Relaxed structures: Nb2AlSb3

In Nb2AlSb3, one Sb atom in 24 (8-fold site) was replaced by Si or Bi. All runs used one cell of 48 atoms, in which the atoms and the lattice relaxed.

Nb2AlSb3 (P-4m2), relaxed in SG4 (VASP):
{"group": "P-4m2", "cell": {"a": 3.793, "c": 8.289}, "sites": [["Al", "1a", 0, 0, 0], ["Nb", "2g", 0, 0.5, 0.7448], ["Sb", "1b", 0.5, 0.5, 0], ["Sb", "2g", 0, 0.5, 0.3873]]}

Nb2AlSb3 (P-4m2), relaxed in HSE06 (our DFT code):
{"group": "P-4m2", "cell": {"a": 3.811, "c": 8.303}, "sites": [["Al", "1a", 0, 0, 0], ["Nb", "2g", 0, 0.5, 0.7447], ["Sb", "1b", 0.5, 0.5, 0], ["Sb", "2g", 0, 0.5, 0.3872]]}

Si substituting for Sb (8-fold site) in Nb2AlSb3 (P-4m2), 1 in 24, relaxed in r2SCAN (our DFT code):
{"group": "I-42m", "cell": {"a": 10.79, "c": 16.721}, "sites": [["Al", "8f", 0, 0.2388, 0], ["Al", "8g", 0, 0.2505, 0.5], ["Nb", "8i", 0.122, 0.122, 0.8743], ["Nb", "8i", 0.1252, 0.1252, 0.3724], ["Nb", "16j", 0.125, 0.3748, 0.6276], ["Sb", "2b", 0, 0, 0.5], ["Sb", "4c", 0, 0.5, 0], ["Sb", "8i", 0.1248, 0.1248, 0.6941], ["Sb", "8i", 0.1251, 0.1251, 0.1926], ["Sb", "8i", 0.2497, 0.2497, 0.0001], ["Sb", "16j", 0.1244, 0.3738, 0.8068], ["Si", "2a", 0, 0, 0]]}

Si substituting for Sb (8-fold site) in Nb2AlSb3 (P-4m2), 1 in 24, relaxed in PBEsol (our DFT code):
{"group": "I-42m", "cell": {"a": 10.697, "c": 16.603}, "sites": [["Al", "8f", 0, 0.2391, 0], ["Al", "8g", 0, 0.2504, 0.5], ["Nb", "8i", 0.122, 0.122, 0.8743], ["Nb", "8i", 0.1252, 0.1252, 0.3724], ["Nb", "16j", 0.125, 0.3747, 0.6275], ["Sb", "2b", 0, 0, 0.5], ["Sb", "4c", 0, 0.5, 0], ["Sb", "8i", 0.1247, 0.1247, 0.6942], ["Sb", "8i", 0.1251, 0.1251, 0.1927], ["Sb", "8i", 0.2497, 0.2497, 0], ["Sb", "16j", 0.1244, 0.3738, 0.8067], ["Si", "2a", 0, 0, 0]]}

Si substituting for Sb (8-fold site) in Nb2AlSb3 (P-4m2), 1 in 24, relaxed in SG4 (VASP):
{"group": "I-42m", "cell": {"a": 10.675, "c": 16.577}, "sites": [["Al", "8f", 0, 0.239, 0], ["Al", "8g", 0, 0.2504, 0.5], ["Nb", "8i", 0.122, 0.122, 0.8742], ["Nb", "8i", 0.1252, 0.1252, 0.3724], ["Nb", "16j", 0.1249, 0.3746, 0.6275], ["Sb", "2b", 0, 0, 0.5], ["Sb", "4c", 0, 0.5, 0], ["Sb", "8i", 0.1247, 0.1247, 0.6944], ["Sb", "8i", 0.1252, 0.1252, 0.193], ["Sb", "8i", 0.2498, 0.2498, 0.9999], ["Sb", "16j", 0.1243, 0.3737, 0.8065], ["Si", "2a", 0, 0, 0]]}

Si substituting for Sb (8-fold site) in Nb2AlSb3 (P-4m2), 1 in 24, relaxed in HSE06 (our DFT code):
{"group": "I-42m", "cell": {"a": 10.725, "c": 16.603}, "sites": [["Al", "8f", 0, 0.2391, 0], ["Al", "8g", 0, 0.2505, 0.5], ["Nb", "8i", 0.1221, 0.1221, 0.8741], ["Nb", "8i", 0.1253, 0.1253, 0.3723], ["Nb", "16j", 0.1248, 0.3746, 0.6277], ["Sb", "2b", 0, 0, 0.5], ["Sb", "4c", 0, 0.5, 0], ["Sb", "8i", 0.1246, 0.1246, 0.6943], ["Sb", "8i", 0.1252, 0.1252, 0.1928], ["Sb", "8i", 0.2497, 0.2497, 0], ["Sb", "16j", 0.1243, 0.3737, 0.8066], ["Si", "2a", 0, 0, 0]]}

Bi substituting for Sb (8-fold site) in Nb2AlSb3 (P-4m2), 1 in 24, relaxed in r2SCAN (our DFT code):
{"group": "I-42m", "cell": {"a": 10.861, "c": 16.746}, "sites": [["Al", "8f", 0, 0.2529, 0], ["Al", "8g", 0, 0.2499, 0.5], ["Bi", "2a", 0, 0, 0], ["Nb", "8i", 0.1248, 0.1248, 0.3725], ["Nb", "8i", 0.1268, 0.1268, 0.8712], ["Nb", "16j", 0.1248, 0.3749, 0.1275], ["Sb", "2b", 0, 0, 0.5], ["Sb", "4c", 0, 0.5, 0], ["Sb", "8i", 0.1246, 0.1246, 0.1936], ["Sb", "8i", 0.1253, 0.1253, 0.6931], ["Sb", "8i", 0.2499, 0.2499, 0.4998], ["Sb", "16j", 0.1244, 0.3746, 0.3063]]}

Bi substituting for Sb (8-fold site) in Nb2AlSb3 (P-4m2), 1 in 24, relaxed in PBEsol (our DFT code):
{"group": "I-42m", "cell": {"a": 10.767, "c": 16.624}, "sites": [["Al", "8f", 0, 0.2528, 0], ["Al", "8g", 0, 0.2499, 0.5], ["Bi", "2a", 0, 0, 0], ["Nb", "8i", 0.1248, 0.1248, 0.3725], ["Nb", "8i", 0.1269, 0.1269, 0.8712], ["Nb", "16j", 0.1248, 0.3749, 0.1275], ["Sb", "2b", 0, 0, 0.5], ["Sb", "4c", 0, 0.5, 0], ["Sb", "8i", 0.1246, 0.1246, 0.1937], ["Sb", "8i", 0.1253, 0.1253, 0.6931], ["Sb", "8i", 0.2499, 0.2499, 0.4998], ["Sb", "16j", 0.1243, 0.3746, 0.3062]]}

Bi substituting for Sb (8-fold site) in Nb2AlSb3 (P-4m2), 1 in 24, relaxed in SG4 (VASP):
{"group": "I-42m", "cell": {"a": 10.745, "c": 16.596}, "sites": [["Al", "8f", 0, 0.2526, 0], ["Al", "8g", 0, 0.2499, 0.5], ["Bi", "2a", 0, 0, 0], ["Nb", "8i", 0.1248, 0.1248, 0.3724], ["Nb", "8i", 0.1268, 0.1268, 0.8711], ["Nb", "16j", 0.1248, 0.3749, 0.1276], ["Sb", "2b", 0, 0, 0.5], ["Sb", "4c", 0, 0.5, 0], ["Sb", "8i", 0.1246, 0.1246, 0.1939], ["Sb", "8i", 0.1253, 0.1253, 0.6933], ["Sb", "8i", 0.2499, 0.2499, 0.4998], ["Sb", "16j", 0.1243, 0.3746, 0.3061]]}

Bi substituting for Sb (8-fold site) in Nb2AlSb3 (P-4m2), 1 in 24, relaxed in HSE06 (our DFT code):
{"group": "I-42m", "cell": {"a": 10.798, "c": 16.621}, "sites": [["Al", "8f", 0, 0.2527, 0], ["Al", "8g", 0, 0.2499, 0.5], ["Bi", "2a", 0, 0, 0], ["Nb", "8i", 0.1248, 0.1248, 0.3723], ["Nb", "8i", 0.1267, 0.1267, 0.8711], ["Nb", "16j", 0.1248, 0.3749, 0.1277], ["Sb", "2b", 0, 0, 0.5], ["Sb", "4c", 0, 0.5, 0], ["Sb", "8i", 0.1246, 0.1246, 0.1938], ["Sb", "8i", 0.1253, 0.1253, 0.6932], ["Sb", "8i", 0.2499, 0.2499, 0.4998], ["Sb", "16j", 0.1244, 0.3746, 0.3062]]}
